Relaxed structures: CaMgAu2Zn

In CaMgAu2Zn, a fraction x of the Au atoms was replaced by Ag. Every composition used one cell of 10 atoms with 4 of these sites, and the atoms and the lattice relaxed.

CaMgAu2Zn (F222), relaxed in r2SCAN (our DFT code):
{"group": "F222", "cell": {"a": 5.8, "b": 5.806, "c": 12.39}, "sites": [["Au", "8g", 0, 0, 0.3891], ["Ca", "4a", 0, 0, 0], ["Mg", "4c", 0.25, 0.25, 0.25], ["Zn", "4d", 0.25, 0.25, 0.75]]}

CaMgAu2Zn (F222), relaxed in PBEsol (our DFT code):
{"group": "F222", "cell": {"a": 5.736, "b": 5.742, "c": 12.417}, "sites": [["Au", "8g", 0, 0, 0.3903], ["Ca", "4a", 0, 0, 0], ["Mg", "4c", 0.25, 0.25, 0.25], ["Zn", "4d", 0.25, 0.25, 0.75]]}

CaMgAu2Zn (F222), relaxed in BEEF-vdW (VASP):
{"group": "F222", "cell": {"a": 5.871, "b": 5.88, "c": 12.861}, "sites": [["Au", "8g", 0, 0, 0.3902], ["Ca", "4a", 0, 0, 0], ["Mg", "4c", 0.25, 0.25, 0.25], ["Zn", "4d", 0.25, 0.25, 0.75]]}

CaMgAu2Zn (F222), relaxed in r2SCAN+D3(BJ)-ATM+SOC (our DFT code):
{"group": "F222", "cell": {"a": 5.743, "b": 5.755, "c": 12.338}, "sites": [["Au", "8g", 0, 0, 0.3895], ["Ca", "4a", 0, 0, 0], ["Mg", "4c", 0.25, 0.25, 0.25], ["Zn", "4d", 0.25, 0.25, 0.75]]}

CaMgAu2Zn (F222), relaxed in HSE06 (our DFT code):
{"group": "F222", "cell": {"a": 5.846, "b": 5.856, "c": 12.497}, "sites": [["Au", "8g", 0, 0, 0.3897], ["Ca", "4a", 0, 0, 0], ["Mg", "4c", 0.25, 0.25, 0.25], ["Zn", "4d", 0.25, 0.25, 0.75]]}

Ca2Mg2AgAu3Zn2 (C2), relaxed in r2SCAN (our DFT code):
{"group": "C2", "cell": {"a": 5.819, "b": 12.419, "c": 5.812, "beta": 90.92}, "sites": [["Ag", "2a", 0, 0.6102, 0], ["Au", "2a", 0, 0.3902, 0], ["Au", "2b", 0, 0.1119, 0.5], ["Au", "2b", 0, 0.8901, 0.5], ["Ca", "2a", 0, 0.9957, 0], ["Ca", "2b", 0, 0.4966, 0.5], ["Mg", "4c", 0.2485, 0.25, 0.2519], ["Zn", "4c", 0.2495, 0.7526, 0.2497]]}

Ca2Mg2AgAu3Zn2 (C2), relaxed in PBEsol (our DFT code):
{"group": "C2", "cell": {"a": 5.757, "b": 12.447, "c": 5.741, "beta": 91.71}, "sites": [["Ag", "2a", 0, 0.6095, 0], ["Au", "2a", 0, 0.3918, 0], ["Au", "2b", 0, 0.1106, 0.5], ["Au", "2b", 0, 0.8914, 0.5], ["Ca", "2a", 0, 0.9952, 0], ["Ca", "2b", 0, 0.496, 0.5], ["Mg", "4c", 0.2487, 0.2487, 0.2514], ["Zn", "4c", 0.2496, 0.7541, 0.2498]]}

Ca2Mg2AgAu3Zn2 (C2), relaxed in BEEF-vdW (VASP):
{"group": "C2", "cell": {"a": 5.892, "b": 12.933, "c": 5.868, "beta": 92.26}, "sites": [["Ag", "2a", 0, 0.6094, 0], ["Au", "2a", 0, 0.3923, 0], ["Au", "2b", 0, 0.1103, 0.5], ["Au", "2b", 0, 0.8911, 0.5], ["Ca", "2a", 0, 0.9948, 0], ["Ca", "2b", 0, 0.4957, 0.5], ["Mg", "4c", 0.247, 0.2483, 0.2524], ["Zn", "4c", 0.2481, 0.7549, 0.2482]]}

CaMgAgAuZn (C2221), relaxed in BEEF-vdW (VASP):
{"group": "C222_1", "cell": {"a": 5.915, "b": 12.921, "c": 5.896}, "sites": [["Ag", "4b", 0, 0.1411, 0.25], ["Au", "4b", 0, 0.3583, 0.25], ["Ca", "4b", 0, 0.2494, 0.75], ["Mg", "4a", 0.2445, 0.5, 0], ["Zn", "4a", 0.248, 0, 0]]}

CaMgAgAuZn (C2221), relaxed in r2SCAN+D3(BJ)-ATM+SOC (our DFT code):
{"group": "C222_1", "cell": {"a": 5.795, "b": 12.384, "c": 5.771}, "sites": [["Ag", "4b", 0, 0.1415, 0.25], ["Au", "4b", 0, 0.3608, 0.25], ["Ca", "4b", 0, 0.2492, 0.75], ["Mg", "4a", 0.2476, 0.5, 0], ["Zn", "4a", 0.25, 0, 0]]}

CaMgAgAuZn (C2221), relaxed in HSE06 (our DFT code):
{"group": "C222_1", "cell": {"a": 5.898, "b": 12.59, "c": 5.869}, "sites": [["Ag", "4b", 0, 0.1419, 0.25], ["Au", "4b", 0, 0.3607, 0.25], ["Ca", "4b", 0, 0.2494, 0.75], ["Mg", "4a", 0.2472, 0.5, 0], ["Zn", "4a", 0.2499, 0.5, 0.5]]}

Ca2Mg2Ag3AuZn2 (C2), relaxed in PBEsol (our DFT code) (doubtful: two programs disagree under PBEsol):
{"group": "C2", "cell": {"a": 5.755, "b": 12.586, "c": 5.757, "beta": 96.7}, "sites": [["Ag", "2a", 0, 0.6099, 0], ["Ag", "2b", 0, 0.1099, 0.5], ["Ag", "2b", 0, 0.8939, 0.5], ["Au", "2a", 0, 0.3929, 0], ["Ca", "2a", 0, 0.9911, 0], ["Ca", "2b", 0, 0.4911, 0.5], ["Mg", "4c", 0.2492, 0.2419, 0.2491], ["Zn", "4c", 0.2496, 0.7637, 0.2497]]}

Ca2Mg2Ag3AuZn2 (C2), relaxed in BEEF-vdW (VASP):
{"group": "C2", "cell": {"a": 5.914, "b": 13.044, "c": 5.891, "beta": 93.81}, "sites": [["Ag", "2a", 0, 0.6093, 0], ["Ag", "2b", 0, 0.1085, 0.5], ["Ag", "2b", 0, 0.8933, 0.5], ["Au", "2a", 0, 0.3929, 0], ["Ca", "2a", 0, 0.993, 0], ["Ca", "2b", 0, 0.4933, 0.5], ["Mg", "4c", 0.2469, 0.2458, 0.2474], ["Zn", "4c", 0.2481, 0.7591, 0.2515]]}

CaMgAg2Zn (F222), relaxed in r2SCAN (our DFT code) (doubtful: two programs disagree under PBEsol):
{"group": "F222", "cell": {"a": 5.856, "b": 5.892, "c": 12.47}, "sites": [["Ag", "8g", 0, 0, 0.3907], ["Ca", "4a", 0, 0, 0], ["Mg", "4c", 0.25, 0.25, 0.25], ["Zn", "4d", 0.25, 0.25, 0.75]]}

CaMgAg2Zn (F222), relaxed in PBEsol (our DFT code) (doubtful: two programs disagree under PBEsol):
{"group": "F222", "cell": {"a": 5.789, "b": 5.822, "c": 12.459}, "sites": [["Ag", "8g", 0, 0, 0.3915], ["Ca", "4a", 0, 0, 0], ["Mg", "4c", 0.25, 0.25, 0.25], ["Zn", "4d", 0.25, 0.25, 0.75]]}

CaMgAg2Zn (F222), relaxed in BEEF-vdW (VASP):
{"group": "F222", "cell": {"a": 5.927, "b": 5.95, "c": 13.001}, "sites": [["Ag", "8g", 0, 0, 0.3922], ["Ca", "4a", 0, 0, 0], ["Mg", "4c", 0.25, 0.25, 0.25], ["Zn", "4d", 0.25, 0.25, 0.75]]}

CaMgAg2Zn (F222), relaxed in r2SCAN+D3(BJ)-ATM+SOC (our DFT code):
{"group": "F222", "cell": {"a": 5.811, "b": 5.845, "c": 12.444}, "sites": [["Ag", "8g", 0, 0, 0.3909], ["Ca", "4a", 0, 0, 0], ["Mg", "4c", 0.25, 0.25, 0.25], ["Zn", "4d", 0.25, 0.25, 0.75]]}

CaMgAg2Zn (F222), relaxed in HSE06 (our DFT code):
{"group": "F222", "cell": {"a": 5.906, "b": 5.939, "c": 12.706}, "sites": [["Ag", "8g", 0, 0, 0.3914], ["Ca", "4a", 0, 0, 0], ["Mg", "4c", 0.25, 0.25, 0.25], ["Zn", "4d", 0.25, 0.25, 0.75]]}
